Relaxed structures: MoPt3

The amount of Ni in MoPt3 was varied, by putting it in place of one Pt atom (next to 4 Mo and 8 Pt) in cells of 32, 16 and 8 atoms. In each cell the atoms and the lattice relaxed.

MoPt3 (Pmmm), relaxed in optB86b-vdW (VASP):
{"group": "Pmmm", "cell": {"a": 2.775, "b": 3.971, "c": 5.537}, "sites": [["Mo", "1a", 0, 0, 0], ["Pt", "1c", 0, 0, 0.5], ["Pt", "2t", 0.5, 0.5, 0.2416]]}

MoPt3 (Pmmm), relaxed in HSE03 (our DFT code):
{"group": "Pmmm", "cell": {"a": 2.755, "b": 3.972, "c": 5.489}, "sites": [["Mo", "1a", 0, 0, 0], ["Pt", "1c", 0, 0, 0.5], ["Pt", "2t", 0.5, 0.5, 0.2415]]}

Ni substituting for Pt (next to 4 Mo and 8 Pt) in MoPt3 (Pmmm), 4.17% Ni, relaxed in r2SCAN (our DFT code):
{"group": "Imm2", "cell": {"a": 7.915, "b": 11.06, "c": 11.014}, "sites": [["Mo", "8e", 0.2479, 0.3782, 0.7514], ["Mo", "8e", 0.2499, 0.1224, 0.7501], ["Ni", "2b", 0, 0.5, 0.8714], ["Pt", "2a", 0, 0, 0.1291], ["Pt", "2a", 0, 0, 0.3713], ["Pt", "2a", 0, 0, 0.6274], ["Pt", "2a", 0, 0, 0.8705], ["Pt", "2b", 0, 0.5, 0.1289], ["Pt", "2b", 0, 0.5, 0.3719], ["Pt", "2b", 0, 0.5, 0.6346], ["Pt", "4d", 0, 0.2495, 0.1296], ["Pt", "4d", 0, 0.2498, 0.6281], ["Pt", "4d", 0, 0.2499, 0.3719], ["Pt", "4d", 0, 0.254, 0.87], ["Pt", "8e", 0.2448, 0.3767, 0.9974], ["Pt", "8e", 0.2498, 0.1253, 0]]}

Ni substituting for Pt (next to 4 Mo and 8 Pt) in MoPt3 (Pmmm), 4.17% Ni, relaxed in PBEsol (our DFT code):
{"group": "Imm2", "cell": {"a": 7.869, "b": 10.999, "c": 10.959}, "sites": [["Mo", "8e", 0.2479, 0.1229, 0.7487], ["Mo", "8e", 0.2499, 0.3765, 0.75], ["Ni", "2a", 0, 0, 0.6286], ["Pt", "2a", 0, 0, 0.1281], ["Pt", "2a", 0, 0, 0.3712], ["Pt", "2a", 0, 0, 0.8657], ["Pt", "2b", 0, 0.5, 0.1286], ["Pt", "2b", 0, 0.5, 0.3709], ["Pt", "2b", 0, 0.5, 0.6294], ["Pt", "2b", 0, 0.5, 0.8727], ["Pt", "4d", 0, 0.2467, 0.6298], ["Pt", "4d", 0, 0.2501, 0.1281], ["Pt", "4d", 0, 0.2502, 0.8719], ["Pt", "4d", 0, 0.2505, 0.3705], ["Pt", "8e", 0.245, 0.1233, 0.5024], ["Pt", "8e", 0.2499, 0.3749, 0.5]]}

Ni substituting for Pt (next to 4 Mo and 8 Pt) in MoPt3 (Pmmm), 4.17% Ni, relaxed in HSE03 (our DFT code) (doubtful: the cells may differ in a second way, such as a distortion that only some of them made, so their differences needn't come from the stated change):
{"group": "Imm2", "cell": {"a": 7.888, "b": 11.038, "c": 10.965}, "sites": [["Mo", "8e", 0.2475, 0.1199, 0.7484], ["Mo", "8e", 0.25, 0.3796, 0.7498], ["Ni", "2a", 0, 0, 0.6293], ["Pt", "2a", 0, 0, 0.1282], ["Pt", "2a", 0, 0, 0.3707], ["Pt", "2a", 0, 0, 0.8658], ["Pt", "2b", 0, 0.5, 0.1287], ["Pt", "2b", 0, 0.5, 0.3703], ["Pt", "2b", 0, 0.5, 0.6298], ["Pt", "2b", 0, 0.5, 0.8725], ["Pt", "4d", 0, 0.2464, 0.6303], ["Pt", "4d", 0, 0.2501, 0.1283], ["Pt", "4d", 0, 0.2502, 0.8716], ["Pt", "4d", 0, 0.2505, 0.3703], ["Pt", "8e", 0.2448, 0.1234, 0.5027], ["Pt", "8e", 0.2496, 0.3747, 0.5001]]}

Ni substituting for Pt (next to 4 Mo and 8 Pt) in MoPt3 (Pmmm), 8.33% Ni, relaxed in r2SCAN (our DFT code):
{"group": "Fmm2", "cell": {"a": 7.893, "b": 11.031, "c": 10.987}, "sites": [["Mo", "16e", 0.2482, 0.1206, 0.8765], ["Ni", "4a", 0, 0, 0.9968], ["Pt", "4a", 0, 0, 0.2532], ["Pt", "4a", 0, 0, 0.4966], ["Pt", "4a", 0, 0, 0.7585], ["Pt", "8c", 0, 0.2458, 0.9959], ["Pt", "8c", 0, 0.2493, 0.2535], ["Pt", "16e", 0.2467, 0.1235, 0.1225]]}

Ni substituting for Pt (next to 4 Mo and 8 Pt) in MoPt3 (Pmmm), 8.33% Ni, relaxed in PBEsol (our DFT code):
{"group": "Fmm2", "cell": {"a": 7.846, "b": 10.966, "c": 10.936}, "sites": [["Mo", "16e", 0.2483, 0.122, 0.8763], ["Ni", "4a", 0, 0, 0.9966], ["Pt", "4a", 0, 0, 0.2532], ["Pt", "4a", 0, 0, 0.4966], ["Pt", "4a", 0, 0, 0.7582], ["Pt", "8c", 0, 0.2465, 0.9961], ["Pt", "8c", 0, 0.2495, 0.2535], ["Pt", "16e", 0.2467, 0.1235, 0.1227]]}

Ni substituting for Pt (next to 4 Mo and 8 Pt) in MoPt3 (Pmmm), 8.33% Ni, relaxed in HSE03 (our DFT code) (doubtful: the cells may differ in a second way, such as a distortion that only some of them made, so their differences needn't come from the stated change):
{"group": "Fmm2", "cell": {"a": 7.864, "b": 11.01, "c": 10.94}, "sites": [["Mo", "16e", 0.2479, 0.1194, 0.8768], ["Ni", "4a", 0, 0, 0.996], ["Pt", "4a", 0, 0, 0.254], ["Pt", "4a", 0, 0, 0.4965], ["Pt", "4a", 0, 0, 0.7582], ["Pt", "8c", 0, 0.2462, 0.9956], ["Pt", "8c", 0, 0.2493, 0.2537], ["Pt", "16e", 0.2466, 0.1235, 0.1223]]}

Ni substituting for Pt (next to 4 Mo and 8 Pt) in MoPt3 (Pmmm), 8.33% Ni, relaxed in HSE06 (our DFT code) (doubtful: the cells may differ in a second way, such as a distortion that only some of them made, so their differences needn't come from the stated change):
{"group": "Fmm2", "cell": {"a": 7.856, "b": 11.008, "c": 10.93}, "sites": [["Mo", "16e", 0.2478, 0.1189, 0.8769], ["Ni", "4a", 0, 0, 0.9958], ["Pt", "4a", 0, 0, 0.2541], ["Pt", "4a", 0, 0, 0.4965], ["Pt", "4a", 0, 0, 0.7581], ["Pt", "8c", 0, 0.2462, 0.9956], ["Pt", "8c", 0, 0.2492, 0.2537], ["Pt", "16e", 0.2466, 0.1235, 0.1223]]}

Ni substituting for Pt (next to 4 Mo and 8 Pt) in MoPt3 (Pmmm), 16.7% Ni, relaxed in r2SCAN (our DFT code):
8
Lattice="-2.7415 3.9258 0 -2.7415 -3.9258 0 2.7415 0 5.457" pbc="T T T"
Mo -2.741 0 0.028
Mo 0 0 0.028
Ni -1.371 -1.963 1.348
Pt -1.371 1.963 1.314
Pt -2.741 0 2.675
Pt 0 0 2.675
Pt -1.371 -1.963 4.104
Pt -1.371 1.963 4.198

Ni substituting for Pt (next to 4 Mo and 8 Pt) in MoPt3 (Pmmm), 16.7% Ni, relaxed in PBEsol (our DFT code):
8
Lattice="-2.728 3.9016 0 -2.728 -3.9016 0 2.728 0 5.4308" pbc="T T T"
Mo -2.728 0 0.026
Mo 0 0 0.026
Ni -1.364 -1.951 1.338
Pt -1.364 1.951 1.31
Pt -2.728 0 2.667
Pt 0 0 2.667
Pt -1.364 -1.951 4.086
Pt -1.364 1.951 4.172

Ni substituting for Pt (next to 4 Mo and 8 Pt) in MoPt3 (Pmmm), 16.7% Ni, relaxed in optB86b-vdW (VASP):
8
Lattice="-2.748 3.9269 0 -2.748 -3.9269 0 2.748 0 5.4683" pbc="T T T"
Mo -2.748 0 0.027
Mo 0 0 0.027
Ni -1.374 -1.963 1.348
Pt -1.374 1.963 1.317
Pt -2.748 0 2.683
Pt 0 0 2.683
Pt -1.374 -1.963 4.114
Pt -1.374 1.963 4.206

Ni substituting for Pt (next to 4 Mo and 8 Pt) in MoPt3 (Pmmm), 16.7% Ni, relaxed in HSE03 (our DFT code):
8
Lattice="-2.7326 3.9155 0 -2.7326 -3.9155 0 2.7326 0 5.4342" pbc="T T T"
Mo -2.733 0 0.031
Mo 0 0 0.031
Ni -1.366 -1.958 1.334
Pt -1.366 1.958 1.308
Pt -2.733 0 2.663
Pt 0 0 2.663
Pt -1.366 -1.958 4.096
Pt -1.366 1.958 4.176

Ni substituting for Pt (next to 4 Mo and 8 Pt) in MoPt3 (Pmmm), 16.7% Ni, relaxed in HSE06 (our DFT code):
8
Lattice="-2.7305 3.9133 0 -2.7305 -3.9133 0 2.7305 0 5.4283" pbc="T T T"
Mo -2.731 0 0.032
Mo 0 0 0.032
Ni -1.365 -1.957 1.332
Pt -1.365 1.957 1.306
Pt -2.731 0 2.66
Pt 0 0 2.66
Pt -1.365 -1.957 4.092
Pt -1.365 1.957 4.171
